Tetragonal Hg2SSe from first principles

Hg2SSe was built from Pb2SSe (Amm2; itself made from PbS by substitution) by replacing Pb by Hg, then relaxing it anew from a structure of space group P4/mmm.

VASP relaxed the cell in rVV10, with PBE PAW potentials (S, Se, Hg), a 450 eV cutoff, Gaussian smearing of 0.1 eV. That geometry also served for r2SCAN+SOC (our DFT code).

Computing times, on virtual CPUs of a shared Intel Xeon (Granite Rapids) server
Method | k-points | One run
rVV10 (VASP) | 10×10×7 | not given
r2SCAN+SOC (our DFT code) | 10×10×7 | 4.7 min on 1 CPU
One run is the wall time to compute the 4-atom cell from scratch, at fixed geometry with those k-points, plus any analysis of its bands, orbitals and charges, which differs between methods.

A machine-learned potential finds that this structure, once disturbed, distorts and gains at least 39 meV per atom. The density of states is a broadened average over interpolated bands, and can be 20% or more from the value at the Fermi level itself. The formation energy's elemental references include the S8 molecule. The Fermi velocity is from interpolated bands, which at times puts it 10 to 20% too low. The geometry comes from the rVV10 functional, which tends to make lattice constants too large, by up to about 3%.

Property | rVV10 | r2SCAN+SOC
Formation energy (eV/atom) | −0.038 | n/a
Volume per atom (Å³) | 23.83 | n/a
Density of states at E_F (states/eV per atom) | 0.52 | 0.45
Mean Fermi velocity (10⁵ m/s) | 5.3 | 5.1

It has no band gap in rVV10, and the states at the Fermi level are mainly S p and Se p.

A sample of this composition has been made, with a cell that fits F-43m (Voronin et al., 2001).

At 0 K, rVV10 in our DFT code finds no imaginary vibration at the zone centre. In rVV10 another structure, of space group R-3m, lies 6 meV/atom lower.

data_Hg2SSe
_symmetry_space_group_name_H-M 'P4/mmm'
_symmetry_Int_Tables_number 123
_cell_length_a 4.067
_cell_length_b 4.067
_cell_length_c 5.764
_cell_angle_alpha 90
_cell_angle_beta 90
_cell_angle_gamma 90
loop_
_atom_site_label
_atom_site_fract_x
_atom_site_fract_y
_atom_site_fract_z
S1 0 0 0.5
Se1 0.5 0.5 0
Hg1 0 0 0
Hg2 0.5 0.5 0.5